Relaxed structures: GeSi2N4

In GeSi2N4, one Ge atom in 4 (site 1 of 2) was replaced by In or Sb. All runs used one cell of 28 atoms, in which the atoms and the lattice relaxed.

In substituting for Ge (site 1 of 2) in GeSi2N4 (Pm), 1 in 4, relaxed in PBE (VASP):
28
Lattice="0 -6.024 0 -3.8844 0 -6.8939 7.8683 -3.012 0.0046" pbc="T T T"
N -1.504 -6.153 -6.873
N -1.504 -2.883 -6.873
Ge -1.496 -1.506 -5.756
In -1.419 -4.518 -5.712
Si 1.717 -7.53 -5.332
Si 1.76 -4.518 -5.311
N 2.569 -6.029 -4.867
N 2.569 -3.007 -4.867
N 0.055 -1.506 -4.675
N 0.237 -4.518 -4.491
N 4.948 -4.518 -4.509
N 4.849 -7.53 -4.391
Si 4.131 -6.023 -4.02
Si 4.131 -3.013 -4.02
Ge -0.204 -1.506 -2.817
Ge -0.15 -4.518 -2.694
N 3.971 -5.988 -2.267
N 3.971 -3.048 -2.267
N 1.57 -1.506 -2.259
N -1.074 -6.031 -2.177
N -1.074 -3.005 -2.177
N 1.575 -4.518 -2.047
Si 2.34 -6.051 -1.657
Si 2.34 -2.985 -1.657
Si 5.346 -6.017 -1.17
Si 5.346 -3.019 -1.17
N 5.4 -7.53 -0.212
N 5.373 -4.518 -0.182

Sb substituting for Ge (site 1 of 2) in GeSi2N4 (Pm), 1 in 4, spin-polarized, relaxed in PBE (VASP):
28
Lattice="0 -6.0196 0 -3.9281 0 -6.8842 7.9202 -3.0098 0.0254" pbc="T T T"
N -1.551 -6.134 -6.852
N -1.551 -2.896 -6.852
Sb -1.381 -4.515 -5.669
Ge -1.483 -1.505 -5.704
Si 1.711 -7.525 -5.313
Si 1.778 -4.515 -5.283
N 2.591 -6.028 -4.869
N 2.591 -3.002 -4.869
N 0.059 -1.505 -4.657
N 4.974 -4.515 -4.491
N 4.865 -7.525 -4.412
N 0.284 -4.515 -4.436
Si 4.138 -6.014 -4.013
Si 4.138 -3.015 -4.013
Ge -0.218 -1.505 -2.81
Ge -0.158 -4.515 -2.656
N 3.986 -5.996 -2.26
N 3.986 -3.034 -2.26
N -1.094 -6.029 -2.161
N -1.094 -3.001 -2.161
N 1.558 -1.505 -2.231
N 1.579 -4.515 -2.023
Si 2.351 -6.049 -1.676
Si 2.351 -2.981 -1.676
Si 5.361 -6.016 -1.158
Si 5.361 -3.013 -1.158
N 5.402 -7.525 -0.199
N 5.354 -4.515 -0.161
